Crystal record: Hf4PtS10 (C2/m)

The starting structure is that of HfS2 (P-3m1), with 1/5 of the Hf replaced by Pt in one ordered arrangement.

Method
r2SCAN+D3(BJ): meta-GGA DFT (our DFT code), gave the structure
HSE06+D3(BJ): hybrid DFT (VASP), at the r2SCAN+D3(BJ) geometry
rVV10: plane-wave DFT (our DFT code), relaxed for itself

Computing times, on virtual CPUs of a shared AMD EPYC server
Method | k-points | One run
r2SCAN+D3(BJ) (our DFT code) | 7×3×7 | 72 s on 2 CPUs
r2SCAN+D3(BJ) (VASP) | 7×3×7 | not given
rVV10 (our DFT code) | 7×3×7 | 1.7 min on 1 CPU
r2SCAN+rVV10 (VASP) | 7×3×7 | not given
SCAN+rVV10 (VASP) | 7×3×7 | not given
N12-SX (VASP) | 4×2×4 | not given
HSE06+D3(BJ) (VASP) | 4×2×4 | not given
One run is the wall time to compute the 15-atom cell from scratch, at fixed geometry with those k-points, plus any analysis of its bands, orbitals and charges, which differs between methods. Semilocal runs correct the energies, forces and stresses of HSE06+D3(BJ) (VASP) for a coarse k-mesh, and a single run's time leaves them out.

Spin-orbit coupling is left out of the properties listed below, though the crystal holds Pt. The formation energy's elemental references include the S8 molecule. The HSE06+D3(BJ) k-mesh is coarse, which can put its gap about 0.05 eV off.

Structure
The crystal is monoclinic (C2/m). Its primitive cell in extended XYZ format, in Å:
15
Lattice="0 3.6121 0 -2.0161 0 8.3716 10.7958 -1.8061 -0.0703" pbc="T T T"
S 8.963 0 6.396
S -0.184 1.806 1.905
S 0.447 0 4.885
S 2.452 0 0.227
S 3.131 1.806 3.209
S 2.991 1.806 6.849
S 5.788 0 1.452
S 5.649 0 5.092
S 6.328 1.806 8.074
S 8.333 1.806 3.416
Hf 1.456 0 2.568
Hf 4.103 1.806 0.87
Hf 4.676 0 7.432
Hf 7.324 1.806 5.733
Pt -1.008 1.806 4.186

Properties
Property | r2SCAN+D3(BJ) | HSE06+D3(BJ) | rVV10
Band gap (eV) | 1.37 | 1.94 | 1.00
Formation energy (eV/atom) | −1.584 | n/a | −1.422
Volume per atom (Å³) | 21.73 | n/a | 22.14
Bulk modulus (GPa) | n/a | n/a | 39
Harmonic-mean hole mass (m_e) | 0.89 | n/a | 0.93
Shear modulus (GPa) | n/a | n/a | 22

In r2SCAN+D3(BJ) the gap is indirect; the valence edge is mainly S p; the conduction edge is mainly S p and Pt d.

Stability
At 0 K, rVV10 finds no imaginary vibration at the zone centre.